MgPtO3 (P6322)

This crystal was built from CaPdO3 (P6322) by replacing Pd by Pt, then replacing Ca by Mg.

Method
Our DFT code relaxed the cell in HSE06, with our DFT code's soft PAW datasets, plane waves to 420 eV, Gaussian smearing of 0.02 eV. A copy was also relaxed with r2SCAN (our DFT code) and the machine-learned potential MACE-MPA-0.

Computing times, on virtual CPUs of a shared AMD EPYC server
Method | k-points | One run
HSE06 (our DFT code) | 6×6×5 | 92 s on 2 CPUs
HSE06 (VASP) | 3×3×3 | not given
r2SCAN (our DFT code) | 6×6×5 | 32 s on 1 CPU
r2SCAN+D3(BJ) (our DFT code) | 6×6×5 | 18 s on 1 CPU
TASK (VASP) | 6×6×5 | not given
M06-HF (VASP) | 3×3×3 | not given
G0W0@r2SCAN (VASP) | 4×4×4 | not given
evGW0@r2SCAN (VASP) | 3×3×2 | not given
G0W0+BSE (VASP) | 5×5×4 | not given
MACE-MPA-0 | n/a | under 1 s on 1 CPU
One run is the wall time to compute the 10-atom cell from scratch, at fixed geometry with those k-points, plus any analysis of its bands, orbitals and charges, which differs between methods. Semilocal runs correct the energies, forces and stresses of HSE06 (VASP) for a coarse k-mesh, and a single run's time leaves them out. The time of a method with +BSE in its name includes its semilocal bands and screening, but not the run whose gap it borrows.

Spin-orbit coupling is left out of the properties listed below, though the crystal holds Pt.

Structure
data_MgPtO3
_symmetry_space_group_name_H-M 'P6322'
_symmetry_Int_Tables_number 182
_cell_length_a 5.003
_cell_length_b 5.003
_cell_length_c 5.276
_cell_angle_alpha 90
_cell_angle_beta 90
_cell_angle_gamma 120
loop_
_atom_site_label
_atom_site_fract_x
_atom_site_fract_y
_atom_site_fract_z
O1 0 0.3033 0
Mg1 0.6667 0.3333 0.25
Pt1 0 0 0.25

Mg has 6 O at 2.19 Å; Pt has 6 O at 2.01 Å.

Properties
Property | HSE06 | r2SCAN | MACE-MPA-0
Band gap (eV) | 3.57 | 2.12 | n/a
Formation energy (eV/atom) | −1.241 | −1.372 | −1.381
Volume per atom (Å³) | 11.44 | 11.45 | 11.70
Bulk modulus (GPa) | n/a | n/a | 120
Harmonic-mean electron mass (m_e) | 1.133 | n/a | n/a

In HSE06 the gap is indirect; the valence edge is mainly O p and Pt d. The self-consistent evGW0@r2SCAN in the program VASP gives a band gap of 4.23 eV. M06-HF typically makes a semiconductor's gap 4.5 eV too wide. The hybrid M06-HF in the program VASP disagrees on the band gap, giving 10.66 eV. Excitons were added by the Bethe-Salpeter equation (G0W0+BSE, in VASP), on r2SCAN bands moved rigidly to the gap of G0W0@r2SCAN. In tests, such excitons' binding energies lay 10 to 90% above those of published calculations. The ions are held still. In a polar crystal their screening weakens the real binding, at times severalfold if it is well under 1 eV. Too narrow a borrowed gap puts the excitons too low by as much, and an index too high. In G0W0+BSE, the lowest direct exciton's binding energy is 1.71 eV and the lowest bright exciton's energy is 3.49 eV. The binding energy counts from the smallest direct gap, and that exciton is dark or weak.

Stability
At 0 K, PBEsol in our DFT code finds no imaginary vibration at the zone centre.